Relaxed structures: Ga2InAsSb2

Shear strain was applied to Ga2InAsSb2 between [001] and [110]. The strain is the decrease of the right angle between them, in hundredths of a radian. Indices refer to the conventional cell of the ordered crystal (I-4m2). Only the atoms relaxed in the strained cells.

Ga2InAsSb2 (I-4m2), +1.5% shear strain between [001] and [110], relaxed in PBEsol (VASP):
{"group": "C2", "cell": {"a": 7.787, "b": 7.787, "c": 5.926, "beta": 130.21}, "sites": [["As", "2a", 0, 0.0004, 0], ["Ga", "4c", 0.1644, 0.7525, 0.8344], ["In", "2b", 0, 0.246, 0.5], ["Sb", "4c", 0.1666, 0.4993, 0.3362]]}

Ga2InAsSb2 (I-4m2), +3% shear strain between [001] and [110], relaxed in PBEsol (VASP):
{"group": "C2", "cell": {"a": 7.788, "b": 7.787, "c": 5.882, "beta": 129.71}, "sites": [["As", "2a", 0, 0.0008, 0], ["Ga", "4c", 0.1618, 0.7545, 0.8343], ["In", "2b", 0, 0.2427, 0.5], ["Sb", "4c", 0.1654, 0.4987, 0.3362]]}

Ga2InAsSb2 (I-4m2), +4.5% shear strain between [001] and [110], relaxed in PBEsol (VASP):
{"group": "C2", "cell": {"a": 7.789, "b": 7.787, "c": 5.838, "beta": 129.22}, "sites": [["As", "2a", 0, 0.0014, 0], ["Ga", "4c", 0.1592, 0.7567, 0.8339], ["In", "2b", 0, 0.2389, 0.5], ["Sb", "4c", 0.164, 0.4981, 0.3362]]}
